Relaxed structures: WMoTe4

Sheets with different numbers of (100) layers were taken from layered WMoTe4, stacked as in the bulk. Indices refer to the conventional cell of the ordered crystal (Pmma). On the hexagonal axes of the simpler crystal in which Mo and W aren't told apart, (100) is of the type {0001}. Each sheet stands free in vacuum, and its atoms and in-plane lattice relaxed.

WMoTe4 (Pmma), relaxed in vdW-DF2 (SIESTA):
{"group": "Pmma", "cell": {"a": 14.944, "b": 3.748, "c": 6.496}, "sites": [["Mo", "2f", 0.25, 0.5, 0.6679], ["Te", "4i", 0.1265, 0, 0.8337], ["Te", "4j", 0.127, 0.5, 0.3332], ["W", "2e", 0.25, 0, 0.1653]]}

A sheet of WMoTe4 (Pmma), 1 layer, relaxed in vdW-DF2 (SIESTA):
6
Lattice="3.7425 0 0 0 6.4865 0 0 0 16.6402" pbc="T T F"
Te 0 1.078 6.474
Te 1.871 4.324 6.479
Mo 1.871 2.155 8.32
W 0 5.412 8.32
Te 0 1.078 10.166
Te 1.871 4.324 10.161

A sheet of WMoTe4 (Pmma), 2 layers, relaxed in vdW-DF2 (SIESTA):
12
Lattice="3.7451 0 0 0 6.4915 0 0 0 23.682" pbc="T T F"
Te 0 1.074 6.253
Te 1.873 4.323 6.26
Mo 1.873 2.15 8.099
W 0 5.412 8.101
Te 0 1.074 9.945
Te 1.873 4.322 9.939
Te 1.873 2.169 13.743
Te 0 5.418 13.737
W 0 1.08 15.581
Mo 1.873 4.341 15.583
Te 1.873 2.169 17.422
Te 0 5.418 17.429
